Crystal record: YMn6SnSi3Ge2 (P-6m2)

This crystal was built from ScMn6Sn4Ge2 (P6/mmm) by replacing Sc by Y, then replacing 75% of the Sn by Si in an ordered pattern.

How was it computed?
The geometry is from PBE (VASP, 500 eV cutoff) under symmetry constraints. Single-point runs followed with r2SCAN (VASP). Values from the machine-learned potential MACE-MPA-0 follow a separate relaxation.

Computing times, on virtual CPUs of a shared server
Method | k-points | One run
PBE (VASP) | 8×8×4 | 4.9 min on 8 CPUs
r2SCAN (VASP) | 8×8×4 | 5.2 min on 6 CPUs
MACE-MPA-0 | n/a | under 1 s on 1 CPU
One run is the wall time to compute the 13-atom cell from scratch, at fixed geometry with those k-points, plus any analysis of its bands, orbitals and charges, which differs between methods.

The formation energy's elemental references include antiferromagnetic fcc Mn. Bulk YMn6SnSi3Ge2 was computed with parallel spins. At its relaxed geometry under PBE, one antiparallel start ends about 155 meV per magnetic atom higher, and no other order was tried.

What does the calculation predict?
Formation energy (eV/atom): PBE gives −0.312, MACE-MPA-0 gives −0.316
Spin moment per atom (μB): PBE gives 0.88, r2SCAN gives 0.98
Volume per atom (Å³): PBE gives 14.51, MACE-MPA-0 gives 14.60
Bulk modulus (GPa): MACE-MPA-0 gives 115

It has no band gap in PBE, and the states at the Fermi level are mainly Mn d.

What is known of its stability?
At 0 K, MACE-MPA-0 finds no imaginary vibration in a supercell of 52 atoms. Its PBE energy of mixing from YMn6Sn4Ge2 and YMn6Si4Ge2 in the P6/mmm structure is +54 meV/atom.

Where are the atoms?
The crystal is hexagonal (P-6m2). Its primitive cell in extended XYZ format, in Å:
13
Lattice="5.1451 0 0 -2.5725 4.4558 0 0 0 8.2271" pbc="T T T"
Y 0 0 0
Mn 2.573 0.037 2.032
Mn 2.573 0.037 6.195
Mn 3.827 2.209 2.032
Mn 3.827 2.209 6.195
Mn 1.318 2.209 2.032
Mn 1.318 2.209 6.195
Ge 0 2.971 0
Ge 2.573 1.485 0
Sn 0 2.971 4.114
Si 2.573 1.485 4.114
Si 0 0 2.845
Si 0 0 5.382